Relaxed structures: Ca3SnO

Biaxial strain was applied to Ca3SnO in the (001) plane. Positive strain is tensile. The atoms and the rest of the lattice relaxed, so that the only stress is the imposed one.

Ca3SnO (Pm-3m), relaxed in PBE (Quantum ESPRESSO):
{"group": "Pm-3m", "cell": {"a": 4.838}, "sites": [["Ca", "3c", 0, 0.5, 0.5], ["O", "1b", 0.5, 0.5, 0.5], ["Sn", "1a", 0, 0, 0]]}

Ca3SnO (Pm-3m), relaxed in optB86b-vdW (VASP):
{"group": "Pm-3m", "cell": {"a": 4.796}, "sites": [["Ca", "3c", 0, 0.5, 0.5], ["O", "1b", 0.5, 0.5, 0.5], ["Sn", "1a", 0, 0, 0]]}

Ca3SnO (Pm-3m), -1.5% biaxial strain in the (001) plane, relaxed in PBE (Quantum ESPRESSO):
{"group": "P4/mmm", "cell": {"a": 4.766, "c": 4.881}, "sites": [["Ca", "1c", 0.5, 0.5, 0], ["Ca", "2e", 0, 0.5, 0.5], ["O", "1d", 0.5, 0.5, 0.5], ["Sn", "1a", 0, 0, 0]]}

Ca3SnO (Pm-3m), -1.5% biaxial strain in the (001) plane, relaxed in optB86b-vdW (VASP):
{"group": "P4/mmm", "cell": {"a": 4.724, "c": 4.836}, "sites": [["Ca", "1c", 0.5, 0.5, 0], ["Ca", "2e", 0, 0.5, 0.5], ["O", "1d", 0.5, 0.5, 0.5], ["Sn", "1a", 0, 0, 0]]}

Ca3SnO (Pm-3m), -1.5% biaxial strain in the (001) plane, relaxed in PBEsol (SIESTA):
{"group": "P4/mmm", "cell": {"a": 4.709, "c": 4.821}, "sites": [["Ca", "1c", 0.5, 0.5, 0], ["Ca", "2e", 0, 0.5, 0.5], ["O", "1d", 0.5, 0.5, 0.5], ["Sn", "1a", 0, 0, 0]]}

Ca3SnO (Pm-3m), -0.75% biaxial strain in the (001) plane, relaxed in PBE (Quantum ESPRESSO):
{"group": "P4/mmm", "cell": {"a": 4.802, "c": 4.862}, "sites": [["Ca", "1c", 0.5, 0.5, 0], ["Ca", "2e", 0, 0.5, 0.5], ["O", "1d", 0.5, 0.5, 0.5], ["Sn", "1a", 0, 0, 0]]}

Ca3SnO (Pm-3m), -0.75% biaxial strain in the (001) plane, relaxed in optB86b-vdW (VASP):
{"group": "P4/mmm", "cell": {"a": 4.76, "c": 4.818}, "sites": [["Ca", "1c", 0.5, 0.5, 0], ["Ca", "2e", 0, 0.5, 0.5], ["O", "1d", 0.5, 0.5, 0.5], ["Sn", "1a", 0, 0, 0]]}

Ca3SnO (Pm-3m), -0.75% biaxial strain in the (001) plane, relaxed in PBEsol (SIESTA):
{"group": "P4/mmm", "cell": {"a": 4.745, "c": 4.803}, "sites": [["Ca", "1c", 0.5, 0.5, 0], ["Ca", "2e", 0, 0.5, 0.5], ["O", "1d", 0.5, 0.5, 0.5], ["Sn", "1a", 0, 0, 0]]}

Ca3SnO (Pm-3m), +0.75% biaxial strain in the (001) plane, relaxed in PBE (Quantum ESPRESSO):
{"group": "P4/mmm", "cell": {"a": 4.875, "c": 4.817}, "sites": [["Ca", "1c", 0.5, 0.5, 0], ["Ca", "2e", 0, 0.5, 0.5], ["O", "1d", 0.5, 0.5, 0.5], ["Sn", "1a", 0, 0, 0]]}

Ca3SnO (Pm-3m), +0.75% biaxial strain in the (001) plane, relaxed in optB86b-vdW (VASP):
{"group": "P4/mmm", "cell": {"a": 4.832, "c": 4.776}, "sites": [["Ca", "1c", 0.5, 0.5, 0], ["Ca", "2e", 0, 0.5, 0.5], ["O", "1d", 0.5, 0.5, 0.5], ["Sn", "1a", 0, 0, 0]]}

Ca3SnO (Pm-3m), +0.75% biaxial strain in the (001) plane, relaxed in PBEsol (SIESTA):
{"group": "P4/mmm", "cell": {"a": 4.816, "c": 4.761}, "sites": [["Ca", "1c", 0.5, 0.5, 0], ["Ca", "2e", 0, 0.5, 0.5], ["O", "1d", 0.5, 0.5, 0.5], ["Sn", "1a", 0, 0, 0]]}

Ca3SnO (Pm-3m), +1.5% biaxial strain in the (001) plane, relaxed in PBE (Quantum ESPRESSO):
{"group": "P4/mmm", "cell": {"a": 4.911, "c": 4.798}, "sites": [["Ca", "1c", 0.5, 0.5, 0], ["Ca", "2e", 0, 0.5, 0.5], ["O", "1d", 0.5, 0.5, 0.5], ["Sn", "1a", 0, 0, 0]]}

Ca3SnO (Pm-3m), +1.5% biaxial strain in the (001) plane, relaxed in optB86b-vdW (VASP):
{"group": "P4/mmm", "cell": {"a": 4.868, "c": 4.759}, "sites": [["Ca", "1c", 0.5, 0.5, 0], ["Ca", "2e", 0, 0.5, 0.5], ["O", "1d", 0.5, 0.5, 0.5], ["Sn", "1a", 0, 0, 0]]}

Ca3SnO (Pm-3m), +1.5% biaxial strain in the (001) plane, relaxed in r2SCAN (VASP):
{"group": "P4/mmm", "cell": {"a": 4.899, "c": 4.791}, "sites": [["Ca", "1c", 0.5, 0.5, 0], ["Ca", "2e", 0, 0.5, 0.5], ["O", "1d", 0.5, 0.5, 0.5], ["Sn", "1a", 0, 0, 0]]}

Ca3SnO (Pm-3m), +1.5% biaxial strain in the (001) plane, relaxed in PBEsol (SIESTA):
{"group": "P4/mmm", "cell": {"a": 4.852, "c": 4.745}, "sites": [["Ca", "1c", 0.5, 0.5, 0], ["Ca", "2e", 0, 0.5, 0.5], ["O", "1d", 0.5, 0.5, 0.5], ["Sn", "1a", 0, 0, 0]]}

Ca3SnO (Pm-3m), +1.5% biaxial strain in the (001) plane, other dimensions held, relaxed in PBE (Quantum ESPRESSO):
{"group": "P4/mmm", "cell": {"a": 4.911, "c": 4.838}, "sites": [["Ca", "1c", 0.5, 0.5, 0], ["Ca", "2e", 0, 0.5, 0.5], ["O", "1d", 0.5, 0.5, 0.5], ["Sn", "1a", 0, 0, 0]]}

Ca3SnO (Pm-3m), +1.5% biaxial strain in the (001) plane, other dimensions held, relaxed in optB86b-vdW (VASP):
{"group": "P4/mmm", "cell": {"a": 4.868, "c": 4.796}, "sites": [["Ca", "1c", 0.5, 0.5, 0], ["Ca", "2e", 0, 0.5, 0.5], ["O", "1d", 0.5, 0.5, 0.5], ["Sn", "1a", 0, 0, 0]]}

Ca3SnO (Pm-3m), +1.5% biaxial strain in the (001) plane, other dimensions held, relaxed in PBEsol (SIESTA):
{"group": "P4/mmm", "cell": {"a": 4.852, "c": 4.78}, "sites": [["Ca", "1c", 0.5, 0.5, 0], ["Ca", "2e", 0, 0.5, 0.5], ["O", "1d", 0.5, 0.5, 0.5], ["Sn", "1a", 0, 0, 0]]}
